Relaxed structures: TaS2

In TaS2, one S atom in 16 (site 1 of 2) was replaced by P, As or Se. All runs used one cell of 24 atoms, in which the atoms and the lattice relaxed.

TaS2 (R-3m), relaxed in PBE+D3(BJ) (VASP):
{"group": "R-3m", "cell": {"a": 3.33, "c": 35.309}, "sites": [["S", "6c", 0, 0, 0.2074], ["S", "6c", 0, 0, 0.3718], ["Ta", "6c", 0, 0, 0.0821]]}

P substituting for S (site 1 of 2) in TaS2 (R-3m), 1 in 16, relaxed in PBE+D3(BJ) (VASP):
{"group": "R3m", "cell": {"a": 6.673, "c": 35.112}, "sites": [["P", "3a", 0, 0, 0.7943], ["S", "3a", 0, 0, 0.207], ["S", "3a", 0, 0, 0.3726], ["S", "3a", 0, 0, 0.6281], ["S", "9b", 0.0013, 0.5007, 0.7926], ["S", "9b", 0.1669, 0.3337, 0.9614], ["S", "9b", 0.167, 0.3339, 0.7049], ["S", "9b", 0.1671, 0.3342, 0.5403], ["Ta", "3a", 0, 0, 0.0822], ["Ta", "3a", 0, 0, 0.9179], ["Ta", "9b", 0.1669, 0.3337, 0.2509], ["Ta", "9b", 0.1701, 0.3402, 0.4159]]}

As substituting for S (site 1 of 2) in TaS2 (R-3m), 1 in 16, relaxed in PBE+D3(BJ) (VASP):
{"group": "R3m", "cell": {"a": 6.667, "c": 35.337}, "sites": [["As", "3a", 0, 0, 0.2021], ["S", "3a", 0, 0, 0.3718], ["S", "3a", 0, 0, 0.6283], ["S", "3a", 0, 0, 0.7925], ["S", "9b", 0, 0.5, 0.6288], ["S", "9b", 0.0008, 0.5004, 0.3717], ["S", "9b", 0.0012, 0.5006, 0.7924], ["S", "9b", 0.1676, 0.3351, 0.5415], ["Ta", "3a", 0, 0, 0.0816], ["Ta", "3a", 0, 0, 0.9184], ["Ta", "9b", 0.0004, 0.5002, 0.0822], ["Ta", "9b", 0.0021, 0.501, 0.9185]]}

Se substituting for S (site 1 of 2) in TaS2 (R-3m), 1 in 16, relaxed in PBE+D3(BJ) (VASP):
{"group": "R3m", "cell": {"a": 6.673, "c": 35.476}, "sites": [["S", "3a", 0, 0, 0.2079], ["S", "3a", 0, 0, 0.3709], ["S", "3a", 0, 0, 0.6283], ["S", "9b", 0.0001, 0.5, 0.2081], ["S", "9b", 0.0006, 0.5003, 0.3715], ["S", "9b", 0.0006, 0.5003, 0.7916], ["S", "9b", 0.1668, 0.3336, 0.9617], ["Se", "3a", 0, 0, 0.7964], ["Ta", "3a", 0, 0, 0.0813], ["Ta", "3a", 0, 0, 0.9183], ["Ta", "9b", 0.0003, 0.5001, 0.9182], ["Ta", "9b", 0.0031, 0.5016, 0.0813]]}
